Computed properties of Hg5Mg2Te7 (R-3m)

This crystal was built from Hg5Zn2Te7 (R-3m; itself made from HgTe by substitution) by replacing Zn by Mg.

Method
Structure relaxed by r2SCAN in the program VASP. Relaxed separately: PBEsol (VASP) and the machine-learned potential PET-OMat-S.

Computing times, on virtual CPUs of a shared Intel Xeon server
Method | k-points | One run
r2SCAN (VASP) | 9×9×9 | 12 min on 16 CPUs
PBEsol (VASP) | 9×9×9 | 6.3 min on 8 CPUs
PET-OMat-S | n/a | under 1 s on 1 CPU
One run is the wall time to compute the 14-atom cell from scratch, at fixed geometry with those k-points, plus any analysis of its bands, orbitals and charges, which differs between methods.

A machine-learned potential finds that this structure, once disturbed, distorts and gains at least 84 meV per atom. In a related crystal, the density of states within 0.4 eV of E_F still moved on a denser k-mesh. The density of states is a broadened average over interpolated bands, and can be 20% or more from the value at the Fermi level itself. A review of the runs doubts the density of states from r2SCAN (VASP) and PBEsol (VASP), as the average over energy may be far from the value at the Fermi level itself, and can even change the other way.

Structure
data_Hg5Mg2Te7
_symmetry_space_group_name_H-M 'R-3m'
_symmetry_Int_Tables_number 166
_cell_length_a 4.281
_cell_length_b 4.281
_cell_length_c 73.83
_cell_angle_alpha 90
_cell_angle_beta 90
_cell_angle_gamma 120
loop_
_atom_site_label
_atom_site_fract_x
_atom_site_fract_y
_atom_site_fract_z
Mg1 0 0 0.3564
Te1 0 0 0.4279
Te2 0 0 0.2878
Te3 0 0 0
Te4 0 0 0.1426
Hg1 0 0 0.215
Hg2 0 0 0.0705
Hg3 0 0 0.5

Properties
Property | Method and value
Formation energy (eV/atom) | r2SCAN gives −0.289, PBEsol gives −0.257, PET-OMat-S gives −0.213
Volume per atom (Å³) | r2SCAN gives 27.90, PBEsol gives 26.90, PET-OMat-S gives 28.57
Density of states within 0.4 eV of E_F (states/eV per atom) | r2SCAN gives 0.42, PBEsol gives 0.43

It has no band gap in r2SCAN, and the states at the Fermi level are mainly Te p.

Stability
At 0 K, PET-OMat-S finds it unstable, with imaginary vibration at the zone centre (down to 57i cm⁻¹).